Relaxed structures: W3Si5C8

In W3Si5C8, one C atom in 16 (site 7 of 8) was replaced by B, P or Ge. All runs used one cell of 32 atoms, in which the atoms and the lattice relaxed.

B substituting for C (site 7 of 8) in W3Si5C8 (Pm), 1 in 16, relaxed in r2SCAN:
32
Lattice="0 6.2738 0 -5.657 -3.1369 -0.0818 0.1502 -3.1369 10.3891" pbc="T T T"
C -0.001 1.577 0.004
C -0.001 4.697 0.004
Si -4.789 3.137 0.542
Si -4.75 0 0.551
W -1.925 1.641 0.724
W -1.925 4.633 0.724
C -4.677 -3.137 2.432
C -4.717 0 2.457
C -1.539 -1.623 2.72
C -1.539 1.623 2.72
W -2.722 0 2.809
W -2.718 3.137 3.113
Si -5.439 -1.572 3.185
Si -5.439 1.572 3.185
B -2.7 0 5.042
C -5.429 -1.556 5.067
C -5.429 1.556 5.067
C -2.782 -3.137 5.221
Si -3.639 -1.571 5.81
Si -3.639 1.571 5.81
W -0.832 0 5.885
W -0.895 3.137 5.854
C -3.772 -1.578 7.731
C -3.772 1.578 7.731
C -0.928 0 7.919
C -0.914 3.137 7.905
Si -2.839 -3.137 8.395
Si -2.857 0 8.36
Si 0.048 -1.563 8.487
Si 0.048 1.563 8.487
C -2.921 0 10.217
C -2.827 -3.137 10.285

B substituting for C (site 7 of 8) in W3Si5C8 (Pm), 1 in 16, relaxed in PBEsol:
32
Lattice="0 6.2337 0 -5.6396 -3.1168 -0.0611 0.1116 -3.1168 10.3985" pbc="T T T"
Si -4.765 3.117 0.548
Si -4.73 0 0.562
W -1.894 1.624 0.732
W -1.894 4.609 0.732
C -4.669 -3.117 2.432
C -4.722 0 2.457
C -1.563 -1.618 2.714
C -1.563 1.618 2.714
W -2.752 0 2.878
Si -5.432 -1.563 3.206
Si -5.432 1.563 3.206
W -2.759 3.117 3.18
C -5.431 -1.545 5.086
B -2.715 0 5.059
C -5.431 1.545 5.086
C -2.802 -3.117 5.242
Si -3.664 -1.559 5.844
Si -3.664 1.559 5.844
W -0.851 0 5.895
W -0.915 3.117 5.86
C -3.792 -1.569 7.758
C -3.792 1.569 7.758
C -0.959 0 7.925
C -0.947 3.117 7.909
Si -2.848 -3.117 8.415
Si -2.868 0 8.376
Si 0.015 -1.554 8.481
Si 0.015 1.554 8.481
C -2.915 0 10.245
C -5.524 -4.669 10.323
C -2.831 -3.117 10.319
C -5.524 -1.565 10.323

B substituting for C (site 7 of 8) in W3Si5C8 (Pm), 1 in 16, relaxed in HSE06:
32
Lattice="0 6.318 0 -5.6836 -3.159 -0.0806 0.1511 -3.159 10.2175" pbc="T T T"
C -5.643 -1.577 -0.053
C -5.643 1.577 -0.053
Si -4.767 0 0.569
Si -4.774 3.159 0.567
W -1.914 1.598 0.7
W -1.914 4.72 0.7
C -4.768 -3.159 2.475
C -4.754 0 2.472
C -1.565 -1.592 2.693
C -1.565 1.592 2.693
W -2.734 0 2.76
W -2.767 3.159 2.796
Si -5.515 -1.571 3.154
Si -5.515 1.571 3.154
C -2.807 -3.159 5.033
C -5.499 -1.55 5.034
B -2.724 0 4.974
C -5.499 1.55 5.034
Si -3.639 -1.601 5.677
Si -3.639 1.601 5.677
W -0.943 3.159 5.744
W -0.828 0 5.78
C -3.767 -1.591 7.594
C -3.767 1.591 7.594
C -0.905 0 7.792
C -0.905 3.159 7.766
Si -2.858 0 8.223
Si -2.856 -3.159 8.252
Si 0.087 -1.577 8.353
Si 0.087 1.577 8.353
C -2.854 -3.159 10.127
C -2.883 0 10.097

P substituting for C (site 7 of 8) in W3Si5C8 (Pm), 1 in 16, relaxed in r2SCAN:
32
Lattice="0 6.3158 0 -5.8195 -3.1579 -0.0735 0.1402 -3.1579 10.2213" pbc="T T T"
C -5.717 -1.593 -0.057
C -5.717 1.593 -0.057
C -3.102 0 0.006
Si -4.921 0 0.548
Si -4.886 3.158 0.588
W -1.867 1.632 0.665
W -1.867 4.683 0.665
C -4.929 0 2.433
W -2.851 0 2.426
C -4.901 -3.158 2.489
C -1.601 -1.577 2.683
C -1.601 1.577 2.683
W -2.829 3.158 2.72
Si -5.656 -1.566 3.145
Si -5.656 1.566 3.145
P -2.823 0 4.851
C -2.926 -3.158 5.011
C -5.634 -1.536 5.037
C -5.634 1.536 5.037
Si -3.87 -1.714 5.745
Si -3.87 1.714 5.745
W -1.029 3.158 5.723
W -0.753 0 5.899
C -3.847 -1.596 7.645
C -3.847 1.596 7.645
C -0.926 3.158 7.788
C -0.908 0 7.891
Si -2.921 0 8.296
Si -2.912 -3.158 8.356
Si 0.1 -1.598 8.382
Si 0.1 1.598 8.382
C -2.99 0 10.18

P substituting for C (site 7 of 8) in W3Si5C8 (Pm), 1 in 16, relaxed in PBEsol:
32
Lattice="0 6.3006 0 -5.8166 -3.1503 -0.0597 0.1168 -3.1503 10.1483" pbc="T T T"
C -5.694 -1.593 -0.045
C -3.083 0 0.035
C -5.694 1.593 -0.045
C -3.108 3.15 0.017
Si -4.92 0 0.553
W -1.844 1.62 0.638
Si -4.881 3.15 0.607
W -1.844 4.681 0.638
C -4.948 0 2.434
W -2.878 0 2.393
C -4.919 -3.15 2.5
C -1.631 -1.573 2.658
C -1.631 1.573 2.658
W -2.852 3.15 2.716
Si -5.676 -1.56 3.137
Si -5.676 1.56 3.137
P -2.845 0 4.798
C -2.95 -3.15 4.946
C -5.654 -1.527 5.027
C -5.654 1.527 5.027
Si -3.883 -1.711 5.717
Si -3.883 1.711 5.717
W -1.057 3.15 5.682
W -0.776 0 5.848
C -3.849 -1.589 7.609
C -3.849 1.589 7.609
C -0.945 3.15 7.732
C -0.922 0 7.846
Si -2.913 -3.15 8.308
Si 0.094 -1.595 8.309
Si -2.91 0 8.257
Si 0.094 1.595 8.309

Ge substituting for C (site 7 of 8) in W3Si5C8 (Pm), 1 in 16, relaxed in r2SCAN:
32
Lattice="0 6.2805 0 -5.7531 -3.1403 -0.0722 0.132 -3.1403 10.5065" pbc="T T T"
C -5.725 -1.57 -0.058
C -5.725 1.57 -0.058
C -3.04 0 -0.003
Si -4.867 0 0.559
Si -4.865 3.14 0.588
W -1.903 1.757 0.688
W -1.903 4.523 0.688
W -2.774 0 2.443
C -4.732 -3.14 2.495
C -4.832 0 2.456
C -1.533 -1.577 2.734
C -1.533 1.577 2.734
W -2.645 3.14 3.055
Si -5.512 -1.576 3.197
Si -5.512 1.576 3.197
Ge -2.723 0 4.96
C -5.569 -1.495 5.099
C -5.569 1.495 5.099
C -2.863 -3.14 5.231
W -0.984 3.14 5.9
Si -3.894 -1.767 6.004
Si -3.894 1.767 6.004
W -0.578 0 6.11
C -3.871 -1.599 7.894
C -3.871 1.599 7.894
C -0.966 3.14 8.029
C -0.959 0 8.1
Si -2.943 0 8.469
Si -2.901 -3.14 8.615
Si 0.019 -1.586 8.637
Si 0.019 1.586 8.637
C -3.059 0 10.309

Ge substituting for C (site 7 of 8) in W3Si5C8 (Pm), 1 in 16, relaxed in PBEsol:
32
Lattice="0 6.2488 0 -5.7325 -3.1244 -0.0431 0.0785 -3.1244 10.5025" pbc="T T T"
C -2.999 0 0.038
Si -4.848 0 0.576
Si -4.821 3.124 0.61
W -1.858 1.723 0.695
W -1.858 4.526 0.695
C -4.734 -3.124 2.512
C -4.849 0 2.472
W -2.803 0 2.457
C -1.57 -1.585 2.72
C -1.57 1.585 2.72
W -2.693 3.124 3.138
Si -5.522 -1.567 3.223
Si -5.522 1.567 3.223
Ge -2.745 0 4.956
C -5.586 -1.482 5.12
C -5.586 1.482 5.12
C -2.907 -3.124 5.233
W -1.023 3.124 5.899
Si -3.931 -1.757 6.044
Si -3.931 1.757 6.044
W -0.61 0 6.109
C -3.89 -1.59 7.925
C -3.89 1.59 7.925
C -1.01 3.124 8.021
C -1.001 0 8.097
Si -2.951 0 8.489
Si -2.916 -3.124 8.633
Si -0.02 -1.579 8.616
Si -0.02 1.579 8.616
C -3.051 0 10.344
C -5.607 -4.692 10.454
C -5.607 -1.556 10.454

Ge substituting for C (site 7 of 8) in W3Si5C8 (Pm), 1 in 16, relaxed in HSE06:
32
Lattice="0 6.2641 0 -5.7493 -3.1321 -0.0755 0.1384 -3.1321 10.4674" pbc="T T T"
C -5.714 -1.565 -0.058
C -5.714 1.565 -0.058
C -3.029 0 0.004
Si -4.865 0 0.561
Si -4.853 3.132 0.593
W -1.895 1.759 0.678
W -1.895 4.505 0.678
W -2.77 0 2.406
C -4.723 -3.132 2.494
C -4.825 0 2.451
C -1.525 -1.56 2.725
C -1.525 1.56 2.725
W -2.623 3.132 3.009
Si -5.503 -1.573 3.181
Si -5.503 1.573 3.181
Ge -2.736 0 4.917
C -5.578 -1.496 5.088
C -5.578 1.496 5.088
C -2.862 -3.132 5.21
W -0.996 3.132 5.87
Si -3.887 -1.757 5.985
Si -3.887 1.757 5.985
W -0.584 0 6.091
C -3.868 -1.596 7.867
C -3.868 1.596 7.867
C -0.964 3.132 7.995
C -0.952 0 8.063
Si -2.94 0 8.429
Si -2.898 -3.132 8.59
Si 0.026 -1.587 8.608
Si 0.026 1.587 8.608
C -3.044 0 10.27
